Crystal record: EuCo4Sn6 (I-42m)

The starting structure is that of GdRu4Sn6 (I-42m), with Gd replaced by Eu, and Ru replaced by Co.

Method
VASP relaxed the atoms and the lattice in PBE+U, with PBE PAW potentials (Co, Sn_d, Eu), a 520 eV cutoff, Gaussian smearing of 0.1 eV, U = 6 eV on Eu f and 4×4×3 k-points along the computed cell's own vectors. The spins are collinear and spin–orbit coupling is left out, so no moment has an orbital part. An atom's moment is the part within a sphere round it, so the atoms' moments needn't add up to the cell's. In a test, a search of spin orders like the one below ended with antiparallel spins for three in four known antiferromagnets, and with parallel ones for seven in eight ferromagnets.

Computing times, on virtual CPUs of a shared server
Method | k-points | Work | Runs | Total CPU time
PBE+U (VASP) | 4×4×3 | 1 cell of 22 atoms, relaxed | 8 | 49 h
A total includes any relaxation, mostly from another method's geometry, and further runs for band edges, spin states, other properties or references, whose cells and meshes can differ.

The PBE+U formation energy is against the pure elements, each relaxed by the same method, and has no fitted corrections. In a test on known compounds, such values lay typically 0.05 eV per atom from measured enthalpies, and over 0.18 in one case of ten. It doesn't show whether the crystal is stable against other compounds.

Structure
The crystal is tetragonal (I-42m). Its 22-atom cell in fractional coordinates:
a, b, c = 6.787, 6.787, 9.392 Å; α, β, γ = 90°, 90°, 90°
Co 0.3342 0.3342 0.5782
Co 0.6658 0.6658 0.5782
Co 0.1658 0.8342 0.9218
Co 0.3342 0.6658 0.4218
Co 0.8342 0.8342 0.0782
Co 0.1658 0.1658 0.0782
Co 0.6658 0.3342 0.4218
Co 0.8342 0.1658 0.9218
Sn 0 0.5 0
Sn 0.1796 0.1796 0.7955
Sn 0.1796 0.8204 0.2045
Sn 0.3204 0.6796 0.7045
Sn 0.8204 0.8204 0.7955
Sn 0.5 0 0
Sn 0.5 0 0.5
Sn 0.6796 0.6796 0.2955
Sn 0.6796 0.3204 0.7045
Sn 0.8204 0.1796 0.2045
Sn 0.3204 0.3204 0.2955
Sn 0 0.5 0.5
Eu 0 0 0.5
Eu 0.5 0.5 0

Spin moments in μB, in the same order of atoms:
PBE+U: 0.00 0.00 0.00 0.00 0.00 0.00 0.00 0.00 0.00 0.00 0.00 0.00 0.00 0.00 0.00 0.00 0.00 0.00 0.00 0.00 6.72 −6.72

Results
Net spin moment of the 22-atom cell: PBE+U gives 0.00 μB
Formation energy: PBE+U gives −0.224 eV/atom
Volume: PBE+U gives 19.66 Å³ per atom

In PBE+U the state given has antiparallel spins that cancel, and no gap or one of under 0.1 eV. Its spins started with sizes of 7 μB on Eu. The cell was doubled to hold this order. The crystal was first relaxed from a start with the spin of Eu opposed to those of the 3d metals, and two other patterns of signs were then tried at that geometry. The lower lay 2 meV per atom of Eu below the first state, so it was relaxed in its turn and is the one given. The first had parallel spins, with a net moment of 14.09 μB for this cell. So small a difference leaves the true order open. The relaxation kept the symmetry of the atoms and their starting spins. Any distortions of under 0.02 Å were then averaged out.